Relaxed structures: Ag

The crystal structure of Ag was changed from fcc to hcp, Cmcm or I4/mmm. The composition was held, and the atoms and the lattice relaxed within each structure's symmetry.

Ag (Cmcm), unstable to distortion according to a learned potential, relaxed in PBE (Quantum ESPRESSO):
{"group": "Cmcm", "cell": {"a": 2.834, "b": 9.192, "c": 2.882}, "sites": [["Ag", "4c", 0, 0.1339, 0.75]]}

Ag (I4/mmm), unstable to distortion according to a learned potential, relaxed in PBE (Quantum ESPRESSO):
{"group": "I4/mmm", "cell": {"a": 3.394, "c": 3.123}, "sites": [["Ag", "2a", 0, 0, 0]]}
